Relaxed structures: Ti2NbMoSe8

Biaxial strain was applied to Ti2NbMoSe8 in the (100) plane. Positive strain is tensile. Indices refer to the conventional cell of the ordered crystal (Cm). The atoms and the rest of the lattice relaxed, so that the only stress is the imposed one.

Ti2NbMoSe8 (Cm), +0.5% biaxial strain in the (100) plane, spin-polarized, relaxed in rVV10:
{"group": "Cm", "cell": {"a": 26.285, "b": 3.484, "c": 6.098, "beta": 103.4}, "sites": [["Mo", "2a", 0.3751, 0, 0.7085], ["Nb", "2a", 0.1249, 0.5, 0.284], ["Se", "2a", 0.0595, 0.5, 0.8876], ["Se", "2a", 0.0601, 0, 0.3959], ["Se", "2a", 0.1899, 0, 0.5254], ["Se", "2a", 0.1903, 0.5, 0.0184], ["Se", "2a", 0.3111, 0.5, 0.4828], ["Se", "2a", 0.3112, 0, 0.9778], ["Se", "2a", 0.4389, 0.5, 0.6101], ["Se", "2a", 0.4389, 0, 0.1059], ["Ti", "2a", 0.1251, 0, 0.798], ["Ti", "2a", 0.3749, 0.5, 0.2054]]}

Ti2NbMoSe8 (Cm), +1% biaxial strain in the (100) plane, spin-polarized, relaxed in rVV10:
{"group": "Cm", "cell": {"a": 26.209, "b": 3.501, "c": 6.128, "beta": 103.51}, "sites": [["Mo", "2a", 0.1248, 0.5, 0.2916], ["Nb", "2a", 0.3752, 0, 0.7161], ["Se", "2a", 0.0611, 0, 0.3895], ["Se", "2a", 0.0612, 0.5, 0.8943], ["Se", "2a", 0.1887, 0.5, 0.0226], ["Se", "2a", 0.1889, 0, 0.5168], ["Se", "2a", 0.3097, 0, 0.9815], ["Se", "2a", 0.3101, 0.5, 0.4747], ["Se", "2a", 0.44, 0.5, 0.6042], ["Se", "2a", 0.4404, 0, 0.1125], ["Ti", "2a", 0.1251, 0, 0.7942], ["Ti", "2a", 0.3749, 0.5, 0.202]]}

Ti2NbMoSe8 (Cm), +1.5% biaxial strain in the (100) plane, spin-polarized, relaxed in rVV10:
{"group": "Cm", "cell": {"a": 26.139, "b": 3.518, "c": 6.159, "beta": 103.62}, "sites": [["Mo", "2a", 0.3752, 0, 0.0419], ["Nb", "2a", 0.1248, 0.5, 0.9659], ["Se", "2a", 0.0596, 0.5, 0.2314], ["Se", "2a", 0.0601, 0, 0.725], ["Se", "2a", 0.1898, 0, 0.8548], ["Se", "2a", 0.1904, 0.5, 0.362], ["Se", "2a", 0.3111, 0.5, 0.1388], ["Se", "2a", 0.3112, 0, 0.6452], ["Se", "2a", 0.4388, 0, 0.7721], ["Se", "2a", 0.4389, 0.5, 0.2668], ["Ti", "2a", 0.1251, 0, 0.4523], ["Ti", "2a", 0.3749, 0.5, 0.5437]]}

Ti2NbMoSe8 (Cm), +1.5% biaxial strain in the (100) plane, other dimensions held, spin-polarized, relaxed in rVV10:
{"group": "Cm", "cell": {"a": 26.384, "b": 3.518, "c": 6.159, "beta": 103.46}, "sites": [["Mo", "2a", 0.3752, 0, 0.7078], ["Nb", "2a", 0.1248, 0.5, 0.2843], ["Se", "2a", 0.0601, 0.5, 0.889], ["Se", "2a", 0.0606, 0, 0.3964], ["Se", "2a", 0.1893, 0, 0.5247], ["Se", "2a", 0.1898, 0.5, 0.0185], ["Se", "2a", 0.3117, 0.5, 0.4836], ["Se", "2a", 0.3118, 0, 0.9775], ["Se", "2a", 0.4383, 0, 0.1044], ["Se", "2a", 0.4384, 0.5, 0.6098], ["Ti", "2a", 0.1251, 0, 0.7986], ["Ti", "2a", 0.3749, 0.5, 0.2056]]}
